Relaxed structures from a DFT study of interstitial Ag in ZrO2 (Pca21)

They can include metastable forms and reference structures, such as a clean host or a free molecule. Learned potentials proposed many of the starting structures, and made any amorphous part.

A periodic cell (AgO64Zr32, charge +2, net moment 1 μB), relaxed in HSE06:
97
Lattice="10.5722 0 0 5.2861 -10.1442 0 5.2861 0 -10.1948" pbc="T T T"
Zr 10.642 -8.96 -10.165
Zr 16.303 -8.947 -10.186
Zr 10.726 -3.873 -10.192
Zr 13.412 -1.233 -10.185
Zr 8.078 -1.351 -10.128
Ag 13.663 -8.746 -9.919
O 14.865 -10.1 -8.99
O 19.996 -10.001 -8.89
O 17.288 -5.252 -8.917
O 12.003 -5.211 -8.92
O 9.366 -4.907 -8.918
O 14.643 -4.896 -8.926
O 12.149 -0.13 -8.911
O 6.798 -0.185 -8.834
O 11.262 -7.945 -8.371
O 16.612 -7.933 -8.386
O 8.657 -7.293 -8.419
O 13.838 -7.282 -8.365
O 6.045 -2.858 -8.43
O 11.318 -2.845 -8.412
O 8.676 -2.275 -8.39
O 13.961 -2.23 -8.378
Zr 15.691 -6.278 -7.658
Zr 18.387 -8.946 -7.586
Zr 10.388 -6.265 -7.636
Zr 7.753 -3.927 -7.628
Zr 13.045 -3.872 -7.616
Zr 5.136 -1.221 -7.627
Zr 10.434 -1.236 -7.6
Zr 12.909 -8.921 -7.357
O 14.361 -10.023 -6.371
O 6.464 -5.278 -6.374
O 11.768 -5.266 -6.365
O 9.116 -4.925 -6.362
O 14.423 -4.911 -6.376
O 11.747 -0.181 -6.37
O 9.102 -10.008 -6.334
O 6.409 -0.151 -6.291
O 9.801 -7.315 -5.87
O 15.052 -7.342 -5.921
O 7.179 -2.881 -5.854
O 4.542 -2.241 -5.853
O 7.174 -7.955 -5.817
O 12.46 -2.887 -5.849
O 9.829 -2.239 -5.83
O 12.4 -7.927 -5.702
Zr 15.98 -8.974 -5.125
Zr 8.076 -6.276 -5.083
Zr 13.386 -6.224 -5.077
Zr 5.433 -3.905 -5.103
Zr 10.707 -3.917 -5.078
Zr 8.067 -1.234 -5.061
Zr 13.361 -1.238 -5.097
Zr 10.632 -8.956 -5.003
O 9.311 -10.011 -3.796
O 14.636 -9.984 -3.822
O 6.704 -5.259 -3.821
O 11.99 -5.273 -3.818
O 9.344 -4.927 -3.815
O 14.642 -4.922 -3.829
O 6.695 -0.196 -3.803
O 11.969 -0.217 -3.836
O 5.985 -7.952 -3.349
O 8.667 -7.33 -3.325
O 13.946 -7.287 -3.312
O 6.004 -2.863 -3.311
O 11.282 -2.886 -3.288
O 3.365 -2.243 -3.311
O 8.651 -2.202 -3.281
O 11.265 -7.987 -3.209
Zr 7.699 -8.993 -2.658
Zr 13.078 -8.987 -2.592
Zr 7.745 -3.871 -2.584
Zr 13.042 -3.915 -2.574
Zr 5.124 -6.28 -2.544
Zr 10.408 -6.287 -2.526
Zr 5.111 -1.216 -2.539
Zr 10.416 -1.193 -2.531
O 9.046 -10.006 -1.299
O 14.409 -9.972 -1.259
O 11.791 -5.263 -1.272
O 6.495 -5.197 -1.284
O 3.859 -4.894 -1.283
O 9.155 -4.833 -1.294
O 6.526 -0.218 -1.27
O 1.167 -0.097 -1.25
O 7.116 -7.729 -0.892
O 12.583 -7.935 -0.773
O 4.568 -7.27 -0.751
O 1.916 -2.901 -0.779
O 4.554 -2.224 -0.761
O 9.898 -7.225 -0.686
O 7.221 -2.885 -0.742
O 9.889 -2.195 -0.728
Zr 13.399 -6.22 0
Zr 8.074 -6.023 -0.033
Zr 10.75 -3.895 -0.005

A periodic cell (AgO64Zr32, charge +1), relaxed in HSE06:
97
Lattice="10.5722 0 0 5.2861 -10.1442 0 5.2861 0 -10.1948" pbc="T T T"
Zr 10.676 -8.947 -10.17
Zr 18.676 -6.227 -10.186
Zr 16.06 -3.867 -10.184
Zr 10.725 -3.849 -10.176
Zr 13.432 -1.206 -10.187
Zr 8.134 -1.272 -10.143
Ag 13.576 -8.621 -9.877
O 14.847 -10.129 -8.963
O 19.996 -9.971 -8.902
O 12.012 -5.208 -8.921
O 17.296 -5.243 -8.908
O 9.375 -4.901 -8.91
O 14.646 -4.869 -8.936
O 12.13 -0.142 -8.918
O 6.787 -0.194 -8.826
O 11.285 -7.929 -8.384
O 16.596 -7.943 -8.39
O 8.661 -7.271 -8.392
O 6.037 -2.867 -8.388
O 11.33 -2.855 -8.385
O 8.689 -2.273 -8.395
O 13.97 -2.2 -8.361
O 13.874 -7.199 -8.186
Zr 18.384 -8.94 -7.611
Zr 15.692 -6.274 -7.647
Zr 10.412 -6.247 -7.636
Zr 7.77 -3.911 -7.624
Zr 13.074 -3.869 -7.618
Zr 5.154 -1.193 -7.627
Zr 10.454 -1.228 -7.604
Zr 12.958 -8.915 -7.369
O 9.132 -9.983 -6.354
O 14.398 -9.999 -6.356
O 6.495 -5.261 -6.356
O 11.8 -5.252 -6.362
O 9.146 -4.904 -6.359
O 14.454 -4.873 -6.353
O 11.785 -0.181 -6.369
O 6.444 -0.139 -6.288
O 9.852 -7.283 -5.859
O 7.22 -7.945 -5.839
O 15.129 -7.291 -5.839
O 7.22 -2.868 -5.834
O 12.498 -2.875 -5.837
O 4.581 -2.212 -5.833
O 9.857 -2.22 -5.81
O 12.456 -7.926 -5.688
Zr 16.021 -8.965 -5.123
Zr 8.1 -6.259 -5.091
Zr 13.432 -6.216 -5.065
Zr 5.462 -3.894 -5.088
Zr 10.745 -3.901 -5.074
Zr 8.096 -1.213 -5.052
Zr 13.396 -1.212 -5.101
Zr 10.671 -8.935 -5.013
O 9.344 -9.989 -3.82
O 14.668 -9.967 -3.814
O 6.751 -5.25 -3.803
O 12.031 -5.253 -3.807
O 9.38 -4.905 -3.812
O 14.695 -4.919 -3.801
O 6.725 -0.171 -3.796
O 12.009 -0.197 -3.821
O 6.011 -7.943 -3.391
O 8.701 -7.313 -3.341
O 13.969 -7.27 -3.27
O 11.309 -2.872 -3.272
O 6.039 -2.846 -3.307
O 3.39 -2.228 -3.305
O 8.68 -2.174 -3.263
O 11.287 -7.964 -3.208
Zr 7.737 -8.956 -2.625
Zr 13.094 -8.963 -2.57
Zr 7.761 -3.84 -2.579
Zr 5.18 -6.304 -2.504
Zr 10.426 -6.266 -2.524
Zr 13.082 -3.897 -2.549
Zr 5.131 -1.177 -2.549
Zr 10.453 -1.175 -2.532
O 9.164 -9.994 -1.317
O 14.454 -9.949 -1.261
O 11.797 -5.243 -1.262
O 6.494 -5.131 -1.275
O 3.865 -4.893 -1.26
O 9.161 -4.817 -1.295
O 6.565 -0.215 -1.27
O 1.228 -0.091 -1.239
O 7.042 -7.638 -1.039
O 4.585 -2.213 -0.768
O 12.549 -7.94 -0.749
O 4.541 -7.269 -0.722
O 9.877 -7.212 -0.688
O 1.951 -2.874 -0.748
O 7.252 -2.863 -0.716
O 9.918 -2.168 -0.717
Zr 8.067 -6.003 -0.053
Zr 10.943 -8.985 -0.004

A periodic cell (AgO64Zr32, net moment 1 μB), relaxed in HSE06:
97
Lattice="10.5722 0 0 5.2861 -10.1442 0 5.2861 0 -10.1948" pbc="T T T"
Zr 18.676 -6.234 -10.176
Zr 16.069 -3.86 -10.183
Zr 10.699 -3.824 -10.159
Zr 13.429 -1.188 -10.186
Zr 10.719 -8.968 -10.104
Zr 8.115 -1.223 -10.148
Ag 13.471 -8.573 -10.007
O 14.802 -10.102 -8.947
O 19.966 -9.976 -8.896
O 17.285 -5.257 -8.907
O 11.991 -5.216 -8.908
O 9.36 -4.893 -8.898
O 14.632 -4.834 -8.934
O 12.097 -0.152 -8.927
O 6.697 -0.331 -8.787
O 16.581 -7.955 -8.386
O 8.636 -7.255 -8.364
O 6.007 -2.918 -8.354
O 11.322 -2.864 -8.365
O 8.681 -2.273 -8.399
O 11.225 -7.967 -8.287
O 13.949 -2.197 -8.346
O 13.885 -7.151 -8.23
Zr 15.679 -6.272 -7.653
Zr 18.38 -8.949 -7.625
Zr 10.405 -6.241 -7.617
Zr 7.759 -3.91 -7.621
Zr 13.071 -3.877 -7.603
Zr 5.139 -1.21 -7.612
Zr 10.44 -1.225 -7.611
Zr 12.971 -8.945 -7.472
O 9.143 -9.985 -6.359
O 14.407 -10.009 -6.369
O 11.798 -0.198 -6.388
O 6.496 -5.271 -6.341
O 11.797 -5.246 -6.35
O 9.144 -4.901 -6.35
O 14.453 -4.881 -6.341
O 6.464 -0.15 -6.287
O 7.234 -7.961 -5.854
O 15.134 -7.301 -5.863
O 9.863 -7.27 -5.846
O 7.227 -2.874 -5.823
O 12.506 -2.879 -5.822
O 4.587 -2.227 -5.807
O 9.864 -2.22 -5.806
O 12.488 -7.927 -5.715
Zr 16.016 -8.982 -5.163
Zr 8.102 -6.266 -5.094
Zr 5.464 -3.918 -5.063
Zr 10.754 -3.897 -5.063
Zr 8.094 -1.203 -5.064
Zr 13.411 -1.214 -5.103
Zr 10.711 -8.923 -5.036
Zr 13.453 -6.245 -5.046
O 9.363 -9.993 -3.837
O 14.674 -9.97 -3.827
O 6.786 -5.252 -3.778
O 12.052 -5.255 -3.799
O 9.398 -4.907 -3.807
O 14.723 -4.932 -3.781
O 6.735 -0.168 -3.794
O 12.009 -0.211 -3.843
O 6.015 -7.954 -3.476
O 8.747 -7.332 -3.386
O 11.315 -2.878 -3.258
O 6.044 -2.839 -3.299
O 3.393 -2.226 -3.294
O 8.684 -2.172 -3.263
O 11.317 -7.95 -3.22
O 14.003 -7.281 -3.234
Zr 7.731 -8.941 -2.677
Zr 13.106 -8.967 -2.56
Zr 7.766 -3.829 -2.562
Zr 5.135 -1.168 -2.554
Zr 10.432 -6.264 -2.53
Zr 13.104 -3.909 -2.537
Zr 10.454 -1.171 -2.537
Zr 5.264 -6.372 -2.425
O 9.178 -9.958 -1.327
O 14.459 -9.962 -1.272
O 7.016 -7.472 -1.284
O 11.799 -5.247 -1.258
O 9.168 -4.816 -1.295
O 6.558 -0.203 -1.272
O 1.241 -0.091 -1.266
O 6.478 -5.063 -1.25
O 3.865 -4.904 -1.242
O 4.578 -2.187 -0.765
O 12.544 -7.944 -0.736
O 9.86 -7.22 -0.686
O 1.958 -2.869 -0.732
O 7.251 -2.837 -0.702
O 9.921 -2.167 -0.71
O 4.564 -7.27 -0.649
Zr 10.909 -8.982 0
Zr 8.065 -5.985 -0.033

A periodic cell (AgO64Zr32, charge -1), relaxed in HSE06:
97
Lattice="10.5722 0 0 5.2861 -10.1442 0 5.2861 0 -10.1948" pbc="T T T"
Zr 16.136 -8.992 -10.181
Zr 18.656 -6.253 -10.171
Zr 13.298 -6.028 -10.182
Zr 16.032 -3.877 -10.185
Zr 8.072 -1.199 -10.151
Zr 13.39 -1.192 -10.179
Zr 10.691 -9.005 -10.05
Ag 13.367 -8.557 -10.141
Zr 10.647 -3.819 -10.142
O 14.769 -10.126 -8.938
O 19.916 -10.001 -8.877
O 17.253 -5.277 -8.915
O 11.933 -5.241 -8.888
O 9.315 -4.902 -8.891
O 14.592 -4.824 -8.927
O 12.055 -0.167 -8.922
O 6.621 -0.409 -8.789
O 16.529 -7.976 -8.365
O 8.588 -7.259 -8.351
O 8.646 -2.286 -8.402
O 5.957 -2.959 -8.333
O 11.288 -2.882 -8.35
O 13.907 -2.209 -8.327
O 11.121 -8.039 -8.163
O 13.851 -7.087 -8.144
Zr 18.342 -8.963 -7.623
Zr 12.947 -8.94 -7.577
Zr 10.37 -6.254 -7.607
Zr 15.64 -6.271 -7.639
Zr 7.721 -3.917 -7.625
Zr 13.041 -3.898 -7.593
Zr 5.104 -1.234 -7.591
Zr 10.406 -1.236 -7.607
O 9.117 -9.99 -6.355
O 14.379 -10.007 -6.386
O 11.777 -0.214 -6.395
O 6.475 -5.274 -6.333
O 11.768 -5.252 -6.339
O 9.119 -4.899 -6.348
O 14.43 -4.874 -6.322
O 6.45 -0.163 -6.293
O 7.212 -7.975 -5.857
O 9.844 -7.257 -5.842
O 15.132 -7.285 -5.828
O 7.2 -2.877 -5.823
O 12.479 -2.889 -5.809
O 4.564 -2.236 -5.783
O 9.835 -2.221 -5.795
O 12.484 -7.938 -5.708
Zr 15.976 -9 -5.184
Zr 10.706 -8.919 -5.055
Zr 8.084 -6.272 -5.101
Zr 10.728 -3.903 -5.056
Zr 8.057 -1.192 -5.079
Zr 13.387 -1.221 -5.099
Zr 13.433 -6.268 -5.035
Zr 5.441 -3.93 -5.047
O 11.974 -0.23 -3.859
O 9.346 -10.007 -3.85
O 14.637 -9.982 -3.833
O 6.771 -5.262 -3.768
O 12.025 -5.263 -3.793
O 9.37 -4.917 -3.802
O 14.698 -4.93 -3.77
O 6.707 -0.176 -3.793
O 16.535 -7.992 -3.509
O 8.78 -7.377 -3.464
O 6.016 -2.848 -3.289
O 3.356 -2.231 -3.284
O 8.645 -2.181 -3.258
O 11.31 -7.955 -3.213
O 13.986 -7.287 -3.196
O 11.281 -2.891 -3.248
Zr 7.695 -8.924 -2.724
Zr 13.078 -8.973 -2.553
Zr 5.105 -1.172 -2.558
Zr 10.399 -6.273 -2.529
Zr 13.081 -3.922 -2.528
Zr 7.742 -3.838 -2.536
Zr 10.418 -1.178 -2.541
Zr 5.289 -6.386 -2.406
O 7.076 -7.291 -1.535
O 9.149 -9.967 -1.343
O 14.423 -9.975 -1.265
O 11.771 -5.259 -1.259
O 9.139 -4.846 -1.288
O 6.516 -0.203 -1.267
O 1.195 -0.091 -1.29
O 6.423 -5.016 -1.226
O 3.83 -4.925 -1.233
O 4.537 -2.19 -0.765
O 12.534 -7.967 -0.705
O 9.852 -7.247 -0.684
O 1.923 -2.872 -0.722
O 7.217 -2.828 -0.687
O 9.885 -2.179 -0.706
O 4.618 -7.271 -0.584

A periodic cell (AgO64Zr32, charge -2, net moment 1 μB), relaxed in HSE06:
97
Lattice="10.5722 0 0 5.2861 -10.1442 0 5.2861 0 -10.1948" pbc="T T T"
Zr 16.11 -8.979 -10.192
Zr 18.658 -6.253 -10.175
Zr 13.313 -6.007 -10.175
Zr 16.046 -3.874 -10.191
Zr 10.657 -3.822 -10.154
Zr 13.377 -1.193 -10.181
Zr 10.681 -9.032 -10.052
Ag 13.31 -8.551 -10.136
Zr 8.073 -1.144 -10.136
O 14.77 -10.106 -8.913
O 19.893 -10.002 -8.874
O 11.897 -5.263 -8.858
O 17.259 -5.28 -8.917
O 9.307 -4.895 -8.899
O 14.614 -4.816 -8.892
O 12.042 -0.167 -8.925
O 6.583 -0.431 -8.761
O 16.526 -7.973 -8.368
O 8.589 -7.262 -8.353
O 11.292 -2.877 -8.368
O 8.643 -2.271 -8.376
O 5.956 -2.965 -8.323
O 13.896 -2.213 -8.331
O 11.125 -8.048 -8.169
O 13.853 -7.103 -8.107
Zr 12.946 -8.955 -7.578
Zr 18.332 -8.966 -7.631
Zr 10.372 -6.255 -7.62
Zr 15.639 -6.27 -7.633
Zr 7.722 -3.911 -7.63
Zr 13.036 -3.92 -7.613
Zr 5.087 -1.242 -7.587
Zr 10.409 -1.244 -7.609
O 9.111 -9.99 -6.355
O 14.379 -10.009 -6.376
O 9.124 -4.899 -6.357
O 11.776 -0.214 -6.399
O 6.479 -5.276 -6.334
O 11.771 -5.262 -6.328
O 14.427 -4.873 -6.311
O 6.447 -0.169 -6.279
O 7.212 -7.974 -5.865
O 9.85 -7.262 -5.848
O 15.141 -7.281 -5.809
O 7.204 -2.883 -5.816
O 12.476 -2.888 -5.825
O 4.563 -2.24 -5.777
O 9.839 -2.222 -5.792
O 12.488 -7.947 -5.699
Zr 15.977 -9.004 -5.184
Zr 8.092 -6.273 -5.11
Zr 10.735 -3.907 -5.06
Zr 8.055 -1.197 -5.074
Zr 13.384 -1.226 -5.101
Zr 10.706 -8.919 -5.048
Zr 13.434 -6.269 -5.033
Zr 5.443 -3.935 -5.042
O 9.35 -10.018 -3.852
O 11.978 -0.228 -3.868
O 14.638 -9.985 -3.83
O 6.778 -5.269 -3.773
O 12.033 -5.253 -3.791
O 9.369 -4.92 -3.815
O 14.706 -4.935 -3.764
O 6.71 -0.179 -3.786
O 16.532 -7.994 -3.517
O 8.786 -7.385 -3.48
O 6.013 -2.851 -3.294
O 11.28 -2.889 -3.262
O 3.354 -2.231 -3.288
O 8.639 -2.185 -3.259
O 11.317 -7.954 -3.217
O 13.984 -7.289 -3.19
Zr 7.695 -8.918 -2.721
Zr 13.074 -8.973 -2.548
Zr 10.402 -6.268 -2.519
Zr 13.082 -3.913 -2.511
Zr 7.75 -3.847 -2.533
Zr 5.107 -1.174 -2.55
Zr 10.417 -1.185 -2.541
Zr 5.293 -6.393 -2.404
O 7.073 -7.306 -1.55
O 9.187 -9.923 -1.351
O 14.415 -9.979 -1.262
O 11.802 -5.262 -1.26
O 9.194 -4.808 -1.307
O 6.513 -0.195 -1.264
O 1.17 -0.104 -1.318
O 6.417 -5.013 -1.247
O 3.84 -4.927 -1.232
O 4.534 -2.184 -0.765
O 12.542 -7.973 -0.7
O 9.905 -7.218 -0.712
O 1.901 -2.858 -0.738
O 7.206 -2.813 -0.715
O 9.878 -2.167 -0.695
O 4.621 -7.282 -0.584

A periodic cell (AgO64Zr32, charge -3), relaxed in HSE06:
97
Lattice="10.5722 0 0 5.2861 -10.1442 0 5.2861 0 -10.1948" pbc="T T T"
O 9.709 -0.209 -9.318
O 17.414 -10.108 -9.053
O 20.039 -9.971 -9.028
O 12.046 -5.211 -8.968
O 9.374 -4.916 -8.952
O 17.287 -5.307 -8.929
O 14.615 -4.95 -8.926
O 6.761 -0.138 -8.945
Ag 14.733 -8.244 -8.686
O 11.398 -7.745 -8.722
O 11.312 -2.837 -8.46
O 5.98 -2.919 -8.405
O 8.62 -2.236 -8.411
O 13.928 -2.178 -8.41
O 8.643 -7.266 -8.271
Zr 7.791 -3.93 -7.694
Zr 13.042 -3.908 -7.698
Zr 5.142 -1.195 -7.728
Zr 10.437 -1.189 -7.715
Zr 18.368 -8.978 -7.635
Zr 10.45 -6.333 -7.538
O 16.543 -8.013 -7.359
Zr 15.589 -6.142 -7.416
Zr 12.573 -8.733 -7.345
O 13.533 -6.911 -7.061
O 9.165 -9.979 -6.482
O 14.43 -9.931 -6.54
O 11.856 -0.266 -6.464
O 6.561 -5.237 -6.36
O 11.759 -5.164 -6.384
O 9.146 -4.867 -6.401
O 6.481 -0.258 -6.376
O 14.507 -4.683 -6.338
O 7.225 -2.871 -5.867
O 12.478 -2.87 -5.876
O 9.847 -2.186 -5.881
O 4.6 -2.146 -5.836
O 9.964 -7.075 -5.578
O 7.478 -8.129 -5.436
O 15.345 -6.987 -5.319
Zr 16.091 -8.881 -5.25
Zr 13.369 -1.189 -5.198
Zr 8.105 -1.133 -5.218
Zr 10.708 -8.94 -5.088
O 12.649 -8.231 -5.079
Zr 13.404 -6.274 -5.074
Zr 8.102 -6.229 -5.065
Zr 10.716 -3.859 -5.128
Zr 5.476 -3.844 -5.107
O 14.629 -9.943 -3.968
O 9.276 -9.999 -3.94
O 6.635 -0.296 -3.901
O 11.92 -0.234 -3.933
O 11.968 -5.268 -3.846
O 6.711 -5.243 -3.824
O 9.315 -4.824 -3.85
O 14.604 -4.839 -3.817
O 3.317 -2.224 -3.368
O 5.998 -2.915 -3.296
O 11.274 -2.893 -3.292
O 8.637 -2.17 -3.332
O 5.912 -8.048 -3.224
O 8.609 -7.178 -3.229
O 13.84 -7.153 -3.084
O 11.141 -8.133 -2.962
Zr 13.065 -8.974 -2.769
Zr 7.724 -8.953 -2.736
Zr 5.07 -1.235 -2.681
Zr 5.102 -6.279 -2.614
Zr 10.388 -6.231 -2.61
Zr 7.766 -3.854 -2.561
Zr 13.05 -3.903 -2.563
Zr 10.394 -1.163 -2.645
O 9.132 -9.989 -1.475
O 14.447 -9.951 -1.41
O 6.595 -0.33 -1.436
O 1.256 -0.225 -1.362
O 11.79 -5.262 -1.294
O 6.469 -5.242 -1.322
O 3.848 -4.916 -1.294
O 9.156 -4.866 -1.308
O 7.253 -7.954 -0.933
O 9.873 -7.196 -0.889
O 4.545 -2.287 -0.894
O 9.883 -2.197 -0.77
O 12.543 -7.977 -0.669
O 4.591 -7.264 -0.74
O 1.937 -2.914 -0.724
O 7.249 -2.886 -0.739
Zr 10.787 -9.005 -0.511
Zr 5.536 -8.956 -0.13
Zr 8.108 -6.305 -0.094
Zr 8.131 -1.146 -0.07
Zr 13.421 -6.266 -0.024
Zr 5.449 -3.915 -0.043
Zr 10.735 -3.921 -0.018
Zr 2.826 -1.186 -0.039

A periodic cell (AgO64Zr32, charge +3), relaxed in DD-RSH-CAM:
97
Lattice="10.5722 0 0 5.2861 -10.1442 0 5.2861 0 -10.1948" pbc="T T T"
Zr 18.727 -6.19 -10.174
Zr 10.744 -3.858 -10.185
Zr 13.402 -1.247 -10.165
Zr 10.612 -8.966 -10.136
Zr 16.439 -8.853 -10.146
Zr 8.008 -1.421 -10.083
Ag 13.777 -8.811 -9.959
O 14.922 -10.042 -9.032
O 20.03 -10.034 -8.856
O 12.05 -5.178 -8.907
O 17.338 -5.213 -8.909
O 14.682 -4.972 -8.908
O 9.409 -4.908 -8.904
O 12.22 -0.064 -8.901
O 6.813 -0.168 -8.837
O 13.827 -7.431 -8.534
O 6.094 -2.812 -8.492
O 11.347 -2.789 -8.452
O 11.266 -7.93 -8.366
O 16.668 -7.869 -8.372
O 8.688 -7.31 -8.449
O 8.7 -2.273 -8.394
O 13.995 -2.279 -8.419
Zr 10.384 -6.28 -7.608
Zr 15.737 -6.255 -7.613
Zr 7.771 -3.916 -7.602
Zr 13.044 -3.856 -7.589
Zr 5.136 -1.247 -7.611
Zr 10.431 -1.232 -7.579
Zr 18.418 -8.921 -7.528
Zr 12.859 -8.931 -7.343
O 14.32 -10.044 -6.381
O 6.44 -5.245 -6.367
O 11.737 -5.242 -6.352
O 14.394 -4.935 -6.368
O 11.701 -0.139 -6.375
O 9.066 -10.034 -6.283
O 9.085 -4.949 -6.341
O 6.366 -0.134 -6.287
O 14.995 -7.376 -5.999
O 9.752 -7.36 -5.895
O 12.425 -2.851 -5.879
O 7.141 -2.85 -5.89
O 4.507 -2.277 -5.883
O 9.805 -2.26 -5.873
O 17.701 -7.921 -5.813
O 12.353 -7.899 -5.73
Zr 15.954 -8.96 -5.12
Zr 13.366 -6.231 -5.063
Zr 5.412 -3.893 -5.088
Zr 10.692 -3.907 -5.061
Zr 13.347 -1.256 -5.061
Zr 8.052 -1.242 -5.056
Zr 10.611 -8.96 -4.967
Zr 8.075 -6.287 -5.048
O 14.637 -9.993 -3.817
O 12 -5.257 -3.815
O 6.711 -5.236 -3.815
O 9.357 -4.948 -3.8
O 14.64 -4.931 -3.828
O 6.71 -0.191 -3.804
O 11.964 -0.204 -3.85
O 9.325 -10.026 -3.723
O 13.974 -7.312 -3.355
O 6 -7.925 -3.347
O 8.681 -7.356 -3.331
O 11.302 -2.861 -3.322
O 6.016 -2.847 -3.332
O 3.387 -2.266 -3.328
O 8.662 -2.239 -3.329
O 11.295 -7.965 -3.24
Zr 7.665 -8.998 -2.677
Zr 13.087 -8.995 -2.598
Zr 7.76 -3.876 -2.575
Zr 13.039 -3.917 -2.576
Zr 5.117 -6.266 -2.546
Zr 10.432 -6.295 -2.512
Zr 5.133 -1.255 -2.51
Zr 10.398 -1.2 -2.518
O 6.513 -5.223 -1.267
O 11.793 -5.246 -1.267
O 3.869 -4.889 -1.279
O 9.151 -4.842 -1.278
O 6.467 -0.164 -1.264
O 1.061 -0.057 -1.269
O 8.851 -10.04 -1.238
O 14.349 -9.998 -1.239
O 12.645 -7.879 -0.81
O 7.224 -7.804 -0.799
O 4.625 -7.27 -0.769
O 7.179 -2.85 -0.797
O 12.444 -2.891 -0.824
O 4.515 -2.227 -0.761
O 9.855 -2.227 -0.757
O 9.952 -7.245 -0.717
Zr 8.081 -6.017 -0.019
Zr 10.742 -3.904 0

A periodic cell (AgO64Zr32, charge +2, net moment 1 μB), relaxed in DD-RSH-CAM:
97
Lattice="10.5722 0 0 5.2861 -10.1442 0 5.2861 0 -10.1948" pbc="T T T"
Zr 10.633 -8.954 -10.157
Zr 16.338 -8.927 -10.159
Zr 18.692 -6.22 -10.182
Zr 10.73 -3.869 -10.178
Zr 16.029 -3.893 -10.189
Zr 13.411 -1.238 -10.172
Zr 8.076 -1.379 -10.109
Ag 13.688 -8.775 -9.922
O 14.913 -10.132 -9.006
O 20.035 -10.024 -8.881
O 12.029 -5.186 -8.906
O 17.317 -5.232 -8.909
O 9.393 -4.927 -8.911
O 14.671 -4.927 -8.915
O 12.199 -0.091 -8.908
O 6.828 -0.17 -8.832
O 6.064 -2.834 -8.46
O 11.276 -7.923 -8.387
O 16.632 -7.901 -8.391
O 8.675 -7.312 -8.443
O 13.853 -7.306 -8.388
O 11.341 -2.815 -8.439
O 8.699 -2.304 -8.407
O 13.983 -2.255 -8.405
Zr 18.399 -8.931 -7.562
Zr 10.387 -6.271 -7.617
Zr 15.696 -6.276 -7.632
Zr 7.755 -3.922 -7.611
Zr 13.049 -3.862 -7.602
Zr 5.143 -1.229 -7.615
Zr 10.437 -1.244 -7.582
Zr 12.901 -8.909 -7.345
O 14.334 -10.036 -6.371
O 6.437 -5.251 -6.362
O 11.737 -5.24 -6.354
O 14.394 -4.924 -6.363
O 11.719 -0.155 -6.369
O 9.075 -10.027 -6.323
O 9.084 -4.944 -6.349
O 6.38 -0.124 -6.289
O 15.034 -7.356 -5.936
O 9.773 -7.342 -5.895
O 12.436 -2.855 -5.876
O 7.153 -2.849 -5.883
O 4.522 -2.263 -5.877
O 9.806 -2.258 -5.852
O 17.723 -7.928 -5.833
O 12.373 -7.893 -5.725
Zr 15.973 -8.965 -5.112
Zr 8.07 -6.281 -5.059
Zr 13.377 -6.225 -5.059
Zr 5.425 -3.893 -5.087
Zr 10.698 -3.908 -5.06
Zr 8.06 -1.236 -5.051
Zr 13.356 -1.242 -5.082
Zr 10.627 -8.949 -4.986
O 9.331 -10.026 -3.782
O 14.649 -9.995 -3.815
O 6.724 -5.238 -3.809
O 12.014 -5.249 -3.809
O 9.367 -4.947 -3.802
O 14.659 -4.937 -3.82
O 6.715 -0.18 -3.8
O 11.983 -0.202 -3.836
O 6 -7.929 -3.362
O 8.684 -7.356 -3.345
O 13.961 -7.305 -3.335
O 11.298 -2.862 -3.313
O 6.019 -2.844 -3.33
O 3.382 -2.268 -3.339
O 8.663 -2.228 -3.311
O 11.286 -7.962 -3.235
Zr 7.698 -8.996 -2.65
Zr 13.083 -8.985 -2.585
Zr 7.749 -3.868 -2.564
Zr 13.044 -3.908 -2.56
Zr 5.124 -6.28 -2.535
Zr 10.415 -6.293 -2.508
Zr 5.113 -1.226 -2.524
Zr 10.413 -1.196 -2.523
O 8.981 -10.063 -1.306
O 14.379 -9.991 -1.25
O 6.479 -5.197 -1.267
O 11.772 -5.246 -1.264
O 3.842 -4.91 -1.277
O 9.133 -4.857 -1.279
O 6.497 -0.194 -1.268
O 1.117 -0.074 -1.255
O 7.13 -7.734 -0.891
O 12.584 -7.91 -0.794
O 4.567 -7.284 -0.773
O 7.201 -2.86 -0.77
O 12.464 -2.883 -0.803
O 4.535 -2.256 -0.785
O 9.866 -2.22 -0.757
O 9.905 -7.253 -0.709
Zr 8.065 -6.04 -0.014
